ZrSnSi2O8 (P1)

ZrSnSi2O8 was modelled from GeSiO4 (P21; itself made from SiO2 by substitution) by replacing Ge by Sn, then replacing 50% of the Sn by Zr in an ordered pattern.

PBE: plane-wave DFT (VASP), gave the structure
HSE06@PBE: hybrid DFT (GPAW), at the PBE geometry
MS2: meta-GGA DFT (VASP), at the PBE geometry

Computing times, on virtual CPUs of a shared server
Method | k-points | One run
PBE (VASP) | 5×6×4 | not given
MS2 (VASP) | 5×6×4 | not given
HSE06@PBE (GPAW) | 3×3×2 | 2.4 min on 4 CPUs
One run is the wall time to compute the 12-atom cell from scratch, at fixed geometry with those k-points, plus any analysis of its bands, orbitals and charges, which differs between methods.

The crystal is triclinic (P1). Its primitive cell in POSCAR format:
ZrSnSi2O8
1.0
5.6301 -0.0028 -0.0004
-0.0026 5.202 -0.0013
0.0008 -0.0017 7.835
O Si Zr Sn
8 2 1 1
Direct
0.6891 0.7753 0.1857
0.8795 0.2725 0.7108
0.5178 0.8316 0.5924
0.9998 0.6035 0.9556
0.9732 0.103 0.0274
0.1445 0.7775 0.261
0.3257 0.2894 0.836
0.4725 0.3297 0.426
0.9537 0.8135 0.107
0.0429 0.3143 0.8822
0.454 0.6952 0.3612
0.5474 0.1945 0.6548

Property | Method and value
Band gap (eV) | PBE gives 3.32, HSE06@PBE gives 5.10, MS2 gives 3.64
Formation energy (eV/atom) | PBE gives −2.518
Volume per atom (Å³) | PBE gives 19.12
Harmonic-mean electron mass (m_e) | PBE gives 1.039

In PBE the gap is indirect; the valence edge is mainly O p; the conduction edge is mainly O p and Sn s. Local-orbital PBEsol in the program GPAW disagrees on the harmonic-mean electron mass, giving 1.421 m_e. The machine-learned potential MACE-MPA-0 has no result, as it relaxes the crystal to another structure. The force field rigid-ion Morse has no result, as it relaxes the crystal to another structure.